Relaxed structures: MgZn2Te3

One point defect at a time was put into MgZn2Te3: Zn vacancy (site 1 of 2); Te vacancy (next to 1 Mg and 3 Zn); O interstitial. The perfect cell has 24 atoms. Its lattice was held, and the atoms relaxed.

A neutral Zn vacancy (site 1 of 2) in MgZn2Te3 (P3m1), 24-atom cell, relaxed in PBEsol (VASP):
{"group": "P3m1", "cell": {"a": 8.731, "c": 10.797}, "sites": [["Mg", "1b", "1/3", "2/3", 0.334], ["Mg", "3d", 0.3141, 0.1571, 0.3332], ["Te", "1a", 0, 0, 0.2046], ["Te", "1b", "1/3", "2/3", 0.5954], ["Te", "1c", "2/3", "1/3", 0.9172], ["Te", "3d", 0.1631, 0.3262, 0.9209], ["Te", "3d", 0.3314, 0.1657, 0.5943], ["Te", "3d", 0.502, 0.0041, 0.2386], ["Zn", "1c", "2/3", "1/3", 0.6726], ["Zn", "3d", 0.0055, 0.5027, 0.9941], ["Zn", "3d", 0.1669, 0.3338, 0.6798]]}

A neutral Te vacancy (next to 1 Mg and 3 Zn) in MgZn2Te3 (P3m1), 24-atom cell, relaxed in PBEsol (VASP):
23
Lattice="4.3656 7.5615 0 4.3656 -7.5615 0 0 0 -10.7973" pbc="T T T"
Zn 0.066 -0.073 -10.733
Zn 4.269 -0.073 -10.733
Zn 2.168 -3.629 -10.646
Te 6.533 -1.3 -9.977
Te 4.34 -5.059 -9.922
Te 4.361 2.502 -9.922
Te 2.168 -1.171 -9.577
Zn 3.932 -4.758 -7.395
Zn 4.769 2.804 -7.395
Zn 6.533 -1.387 -7.342
Zn 2.168 -0.535 -6.611
Te 4.318 -2.444 -6.35
Te 6.533 1.181 -6.342
Te 4.383 5.118 -6.35
Mg 2.168 0.847 -4.166
Mg 4.47 -2.637 -3.553
Mg 4.231 4.925 -3.553
Mg 6.533 1.261 -3.462
Te 2.168 3.369 -2.673
Te 4.309 -0.073 -2.585
Te 4.392 7.489 -2.585
Te 2.168 -3.732 -2.494
Zn 2.168 3.733 -0.025

A neutral O interstitial in MgZn2Te3 (P3m1), 24-atom cell, relaxed in PBEsol (VASP):
25
Lattice="4.3656 7.5615 0 4.3656 -7.5615 0 0 0 -10.7973" pbc="T T T"
Zn 4.967 0.347 -10.322
Te 4.445 -4.995 -9.958
Te 2.13 -1.291 -9.963
Te 6.818 -1.315 -9.838
Te 4.453 2.781 -9.838
Zn 4.495 -4.966 -7.307
Zn 2.43 -1.117 -7.253
Zn 6.787 -1.193 -7.214
Zn 4.543 2.693 -7.214
Te 4.56 -2.445 -6.474
Te 6.687 1.34 -6.464
Te 2.346 1.391 -6.474
Te 4.615 5.185 -6.337
Mg 4.43 -2.012 -3.691
O 4.422 0.033 -3.696
Mg 6.125 1.016 -3.713
Mg 2.655 1.062 -3.691
Mg 4.449 5.089 -3.488
Te 4.314 -7.397 -2.766
Te 2.299 -3.908 -2.766
Te 6.515 -3.8 -2.775
Te 3.578 -0.455 -1.48
Zn 4.411 -7.469 -0.151
Zn 2.286 -3.788 -0.151
Zn 2.198 3.79 -0.168
